Relaxed structures: Ca5Au2

In Ca5Au2, every Au atom was replaced by Li or Cd. Each began in the structure of Ca5Au2, and the atoms and the lattice relaxed within its symmetry.

Ca5Au2 (C2/c), relaxed in PBEsol (GPAW):
{"group": "C2/c", "cell": {"a": 16.564, "b": 6.785, "c": 7.703, "beta": 97.74}, "sites": [["Au", "8f", 0.1103, 0.2076, 0.5811], ["Ca", "4e", 0, 0.0785, 0.25], ["Ca", "8f", 0.0905, 0.39, 0.9217], ["Ca", "8f", 0.2186, 0.0806, 0.3164]]}

Ca5Li2 (C2/c), held on the lattice of Ca5Au2, relaxed in PBEsol (GPAW):
{"group": "C2/c", "cell": {"a": 16.563, "b": 6.785, "c": 7.703, "beta": 97.74}, "sites": [["Ca", "4e", 0, 0.1029, 0.25], ["Ca", "8f", 0.0934, 0.3772, 0.93], ["Ca", "8f", 0.2235, 0.0904, 0.2998], ["Li", "8f", 0.1072, 0.1905, 0.5716]]}

Ca5Li2 (C2/c), held on the lattice of Ca5Au2, relaxed in r2SCAN (VASP):
{"group": "C2/c", "cell": {"a": 16.839, "b": 6.912, "c": 7.72, "beta": 97.66}, "sites": [["Ca", "4e", 0, 0.0998, 0.25], ["Ca", "8f", 0.0931, 0.3792, 0.9303], ["Ca", "8f", 0.2235, 0.0907, 0.2969], ["Li", "8f", 0.1075, 0.191, 0.5704]]}
